Relaxed structures: LaBiAl2O6

One point defect at a time was put into LaBiAl2O6: O vacancy (site 2 of 2); La-on-Al antisite (site 2 of 2); Bi-on-Al antisite (site 2 of 2). The perfect cell has 40 atoms. Its lattice was held, and the atoms relaxed.

LaBiAl2O6 (R3), relaxed in HSE06:
{"group": "R3", "cell": {"a": 5.36, "c": 13.128}, "sites": [["Al", "3a", 0, 0, 0.2813], ["Al", "3a", 0, 0, 0.7859], ["Bi", "3a", 0, 0, 0.5121], ["La", "3a", 0, 0, 0.0299], ["O", "9b", 0.0005, 0.544, 0.5369], ["O", "9b", 0.011, 0.4665, 0.0421]]}

LaBiAl2O6 (R3), relaxed in r2SCAN+D3(BJ)-ATM:
{"group": "R3", "cell": {"a": 5.358, "c": 13.116}, "sites": [["Al", "3a", 0, 0, 0.2819], ["Al", "3a", 0, 0, 0.7855], ["Bi", "3a", 0, 0, 0.5141], ["La", "3a", 0, 0, 0.0308], ["O", "9b", 0.0002, 0.5432, 0.5366], ["O", "9b", 0.0099, 0.4682, 0.0414]]}

A neutral O vacancy (site 2 of 2) in LaBiAl2O6 (R3), 40-atom cell, relaxed in HSE06:
39
Lattice="-5.3604 -3.0948 4.3759 -5.3604 3.0948 -4.3759 0 -6.1896 -4.3759" pbc="T T T"
Al -5.314 -3.126 -5.91
O -6.743 -3.954 -4.953
O -5.321 -1.472 -4.963
O -3.962 -3.897 -4.922
Al -2.709 -4.63 -3.784
Al -8.032 -4.65 -3.721
Al -5.355 -0.011 -3.723
O -8.148 -3.005 -2.774
O -6.843 -0.743 -2.786
O -3.969 -5.556 -2.688
O -9.447 -5.388 -2.739
O -2.527 -3.084 -2.683
O -5.417 1.571 -2.727
O -1.386 -5.414 -2.585
Bi -2.624 -7.484 -2.532
O -6.743 -5.252 -2.474
Bi -0.187 -3.264 -2.532
O -4.207 -0.859 -2.473
Bi -5.644 -2.919 -2.171
Al -5.377 -6.183 -1.553
Al -8.147 -1.494 -1.624
Al -2.697 -1.546 -1.554
O -3.949 -7.176 -0.692
O -1.118 -2.271 -0.69
O -6.605 -7.029 -0.419
La -8.11 -4.747 -0.444
O -5.2 -4.708 -0.368
La -2.691 -4.645 -0.443
O -3.884 -2.451 -0.37
O -2.596 -0.057 -0.425
La -5.308 0.112 -0.44
O -9.078 -2.441 -0.275
O -7.796 -0.211 -0.283
Al -5.267 -3.157 0.727
O -6.915 -3.689 1.49
O -5.622 -1.466 1.492
Bi -7.95 -1.591 1.593
O -4.203 -3.783 2.018
La -5.41 -3.07 4

A neutral O vacancy (site 2 of 2) in LaBiAl2O6 (R3), 40-atom cell, relaxed in r2SCAN:
39
Lattice="-5.3712 -3.101 4.3852 -5.3712 3.101 -4.3852 0 -6.2021 -4.3852" pbc="T T T"
Al -5.328 -3.131 -5.922
O -6.755 -3.956 -4.958
O -5.336 -1.479 -4.968
O -3.968 -3.906 -4.935
Al -2.714 -4.64 -3.789
Al -8.048 -4.66 -3.732
Al -5.364 -0.012 -3.733
O -8.165 -3.017 -2.773
O -6.853 -0.741 -2.784
O -3.979 -5.559 -2.691
O -9.462 -5.399 -2.74
O -2.539 -3.093 -2.685
O -5.426 1.571 -2.729
O -1.385 -5.429 -2.597
O -6.751 -5.27 -2.491
O -4.206 -0.861 -2.491
Bi -5.653 -2.927 -2.18
Al -5.386 -6.197 -1.559
Al -8.162 -1.498 -1.626
Al -2.701 -1.549 -1.559
O -3.959 -7.182 -0.685
O -1.129 -2.278 -0.683
O -6.623 -7.038 -0.421
La -8.124 -4.752 -0.444
O -5.22 -4.717 -0.369
La -2.694 -4.655 -0.447
O -3.897 -2.448 -0.371
O -2.607 -0.056 -0.427
La -5.321 0.107 -0.44
O -9.11 -2.438 -0.282
O -7.826 -0.204 -0.29
Al -5.28 -3.162 0.727
O -6.92 -3.703 1.506
O -5.624 -1.475 1.508
Bi -7.975 -1.589 1.61
Bi -5.55 -6.366 1.84
Bi -2.627 -1.305 1.84
O -4.203 -3.797 2.007
La -5.415 -3.079 4

A neutral O vacancy (site 2 of 2) in LaBiAl2O6 (R3), 40-atom cell, relaxed in r2SCAN+D3(BJ)-ATM:
39
Lattice="-5.3579 -3.0934 4.3721 -5.3579 3.0934 -4.3721 0 -6.1868 -4.3721" pbc="T T T"
Al -5.317 -3.122 -5.903
O -6.738 -3.944 -4.941
O -3.958 -3.9 -4.923
O -5.321 -1.478 -4.949
Al -2.708 -4.628 -3.775
Al -8.027 -4.649 -3.723
Al -5.35 -0.011 -3.725
O -8.145 -3.011 -2.762
O -6.834 -0.737 -2.772
O -3.969 -5.543 -2.682
O -9.437 -5.387 -2.729
O -2.538 -3.085 -2.678
O -5.414 1.568 -2.721
O -1.379 -5.411 -2.59
O -6.732 -5.257 -2.486
O -4.193 -0.856 -2.485
Bi -5.637 -2.922 -2.178
Al -5.371 -6.183 -1.555
Al -8.14 -1.496 -1.619
Al -2.692 -1.546 -1.556
O -3.951 -7.164 -0.68
O -1.129 -2.275 -0.679
O -6.609 -7.02 -0.421
La -8.103 -4.738 -0.443
O -5.209 -4.706 -0.367
La -2.686 -4.644 -0.449
O -3.888 -2.438 -0.369
O -2.6 -0.056 -0.424
La -5.31 0.103 -0.44
O -9.092 -2.43 -0.282
O -7.809 -0.2 -0.289
Al -5.27 -3.153 0.723
O -6.901 -3.695 1.506
O -5.608 -1.471 1.507
Bi -7.961 -1.582 1.615
Bi -5.531 -6.35 1.828
Bi -2.622 -1.312 1.828
O -4.189 -3.787 1.998
La -5.401 -3.073 3.985

A neutral La-on-Al antisite (site 2 of 2) in LaBiAl2O6 (R3), 40-atom cell, relaxed in HSE06:
{"group": "R3", "cell": {"a": 10.721, "c": 13.128}, "sites": [["Al", "3a", 0, 0, 0.2178], ["Al", "9b", 0.0009, 0.5013, 0.7169], ["Al", "9b", 0.0022, 0.4987, 0.2165], ["Bi", "3a", 0, 0, 0.4823], ["Bi", "9b", 0.1677, 0.8175, 0.8111], ["La", "3a", 0, 0, 0.7288], ["La", "3a", 0, 0, 0.9784], ["La", "9b", 0.0143, 0.4994, 0.9688], ["O", "9b", 0.013, 0.7227, 0.4469], ["O", "9b", 0.016, 0.7855, 0.9474], ["O", "9b", 0.0409, 0.869, 0.6117], ["O", "9b", 0.0688, 0.3904, 0.6467], ["O", "9b", 0.0808, 0.1645, 0.1318], ["O", "9b", 0.124, 0.438, 0.1419], ["O", "9b", 0.1703, 0.0927, 0.2941], ["O", "9b", 0.1786, 0.4681, 0.4689]]}

A neutral La-on-Al antisite (site 2 of 2) in LaBiAl2O6 (R3), 40-atom cell, relaxed in PBEsol:
{"group": "R3", "cell": {"a": 10.718, "c": 13.084}, "sites": [["Al", "3a", 0, 0, 0.2187], ["Al", "9b", 0.0001, 0.5014, 0.7158], ["Al", "9b", 0.0028, 0.5004, 0.2164], ["Bi", "3a", 0, 0, 0.4816], ["Bi", "9b", 0.1709, 0.8192, 0.8059], ["La", "3a", 0, 0, 0.7321], ["La", "3a", 0, 0, 0.9779], ["La", "9b", 0.0139, 0.5001, 0.9679], ["O", "9b", 0.0129, 0.7242, 0.448], ["O", "9b", 0.0149, 0.7862, 0.9483], ["O", "9b", 0.0415, 0.8686, 0.6158], ["O", "9b", 0.0698, 0.3903, 0.6475], ["O", "9b", 0.0785, 0.1645, 0.1317], ["O", "9b", 0.1253, 0.4389, 0.143], ["O", "9b", 0.1698, 0.0924, 0.295], ["O", "9b", 0.175, 0.4644, 0.4664]]}

A neutral La-on-Al antisite (site 2 of 2) in LaBiAl2O6 (R3), 40-atom cell, relaxed in r2SCAN:
{"group": "R3", "cell": {"a": 10.742, "c": 13.155}, "sites": [["Al", "3a", 0, 0, 0.2176], ["Al", "9b", 0.0006, 0.501, 0.7164], ["Al", "9b", 0.0022, 0.4992, 0.2167], ["Bi", "3a", 0, 0, 0.4814], ["Bi", "9b", 0.1683, 0.8178, 0.8095], ["La", "3a", 0, 0, 0.7295], ["La", "3a", 0, 0, 0.977], ["La", "9b", 0.0136, 0.4998, 0.9683], ["O", "9b", 0.0125, 0.7236, 0.4476], ["O", "9b", 0.0157, 0.7845, 0.948], ["O", "9b", 0.0423, 0.8696, 0.6127], ["O", "9b", 0.0696, 0.3904, 0.6472], ["O", "9b", 0.0802, 0.1647, 0.1316], ["O", "9b", 0.1239, 0.4383, 0.1417], ["O", "9b", 0.1701, 0.092, 0.2941], ["O", "9b", 0.1782, 0.4677, 0.4696]]}

A neutral La-on-Al antisite (site 2 of 2) in LaBiAl2O6 (R3), 40-atom cell, relaxed in r2SCAN+D3(BJ)-ATM:
{"group": "R3", "cell": {"a": 10.716, "c": 13.116}, "sites": [["Al", "3a", 0, 0, 0.2179], ["Al", "9b", 0.0004, 0.501, 0.7162], ["Al", "9b", 0.0025, 0.4995, 0.2166], ["Bi", "3a", 0, 0, 0.4814], ["Bi", "9b", 0.169, 0.818, 0.8085], ["La", "3a", 0, 0, 0.7305], ["La", "3a", 0, 0, 0.9769], ["La", "9b", 0.0134, 0.4999, 0.9681], ["O", "9b", 0.0124, 0.724, 0.4479], ["O", "9b", 0.0154, 0.7843, 0.9482], ["O", "9b", 0.0426, 0.87, 0.6134], ["O", "9b", 0.0698, 0.3907, 0.6473], ["O", "9b", 0.0798, 0.1646, 0.1316], ["O", "9b", 0.1241, 0.4383, 0.1418], ["O", "9b", 0.1701, 0.092, 0.2942], ["O", "9b", 0.1773, 0.4668, 0.4691]]}

A neutral Bi-on-Al antisite (site 2 of 2) in LaBiAl2O6 (R3), 40-atom cell, relaxed in HSE06:
{"group": "R3", "cell": {"a": 10.721, "c": 13.128}, "sites": [["Al", "3a", 0, 0, 0.2172], ["Al", "9b", 0.0007, 0.5011, 0.7172], ["Al", "9b", 0.0024, 0.4985, 0.2165], ["Bi", "3a", 0, 0, 0.4816], ["Bi", "3a", 0, 0, 0.7271], ["Bi", "9b", 0.1669, 0.818, 0.8118], ["La", "3a", 0, 0, 0.9768], ["La", "9b", 0.0126, 0.4988, 0.9694], ["O", "9b", 0.0124, 0.7243, 0.4487], ["O", "9b", 0.0147, 0.7838, 0.9479], ["O", "9b", 0.0422, 0.8723, 0.6136], ["O", "9b", 0.0685, 0.3914, 0.6451], ["O", "9b", 0.0801, 0.1649, 0.1316], ["O", "9b", 0.1237, 0.4386, 0.1419], ["O", "9b", 0.1704, 0.0932, 0.294], ["O", "9b", 0.1788, 0.4679, 0.4667]]}

A neutral Bi-on-Al antisite (site 2 of 2) in LaBiAl2O6 (R3), 40-atom cell, relaxed in PBEsol:
{"group": "R3", "cell": {"a": 10.718, "c": 13.084}, "sites": [["Al", "3a", 0, 0, 0.2183], ["Al", "9b", 0, 0.5012, 0.7162], ["Al", "9b", 0.0033, 0.5001, 0.2166], ["Bi", "3a", 0, 0, 0.4805], ["Bi", "3a", 0, 0, 0.7309], ["Bi", "9b", 0.1702, 0.8195, 0.8068], ["La", "3a", 0, 0, 0.9767], ["La", "9b", 0.0123, 0.4995, 0.9684], ["O", "9b", 0.0119, 0.7257, 0.4499], ["O", "9b", 0.0134, 0.7841, 0.9489], ["O", "9b", 0.0426, 0.8725, 0.6176], ["O", "9b", 0.0697, 0.3916, 0.6459], ["O", "9b", 0.0778, 0.1647, 0.1316], ["O", "9b", 0.1253, 0.4394, 0.1432], ["O", "9b", 0.17, 0.0928, 0.2949], ["O", "9b", 0.1739, 0.4622, 0.4631]]}

A neutral Bi-on-Al antisite (site 2 of 2) in LaBiAl2O6 (R3), 40-atom cell, relaxed in r2SCAN:
{"group": "R3", "cell": {"a": 10.742, "c": 13.155}, "sites": [["Al", "3a", 0, 0, 0.2171], ["Al", "9b", 0.0006, 0.5008, 0.7168], ["Al", "9b", 0.0024, 0.499, 0.2167], ["Bi", "3a", 0, 0, 0.4805], ["Bi", "3a", 0, 0, 0.7274], ["Bi", "9b", 0.1676, 0.8182, 0.8103], ["La", "3a", 0, 0, 0.9753], ["La", "9b", 0.0121, 0.4992, 0.9688], ["O", "9b", 0.0119, 0.7251, 0.4493], ["O", "9b", 0.0146, 0.7827, 0.9486], ["O", "9b", 0.0433, 0.8728, 0.6142], ["O", "9b", 0.0693, 0.3913, 0.6458], ["O", "9b", 0.0796, 0.165, 0.1315], ["O", "9b", 0.1232, 0.4387, 0.1415], ["O", "9b", 0.1702, 0.0924, 0.2941], ["O", "9b", 0.179, 0.468, 0.4677]]}

A neutral Bi-on-Al antisite (site 2 of 2) in LaBiAl2O6 (R3), 40-atom cell, relaxed in r2SCAN+D3(BJ)-ATM:
{"group": "R3", "cell": {"a": 10.716, "c": 13.116}, "sites": [["Al", "3a", 0, 0, 0.2174], ["Al", "9b", 0.0003, 0.5008, 0.7166], ["Al", "9b", 0.0028, 0.4993, 0.2166], ["Bi", "3a", 0, 0, 0.4804], ["Bi", "3a", 0, 0, 0.7288], ["Bi", "9b", 0.1683, 0.8185, 0.8093], ["La", "3a", 0, 0, 0.9754], ["La", "9b", 0.0119, 0.4994, 0.9686], ["O", "9b", 0.0116, 0.7255, 0.4498], ["O", "9b", 0.0141, 0.7824, 0.9487], ["O", "9b", 0.044, 0.8738, 0.6154], ["O", "9b", 0.0696, 0.3918, 0.6456], ["O", "9b", 0.0791, 0.1649, 0.1314], ["O", "9b", 0.1238, 0.4389, 0.1418], ["O", "9b", 0.1702, 0.0924, 0.2942], ["O", "9b", 0.1775, 0.466, 0.4664]]}
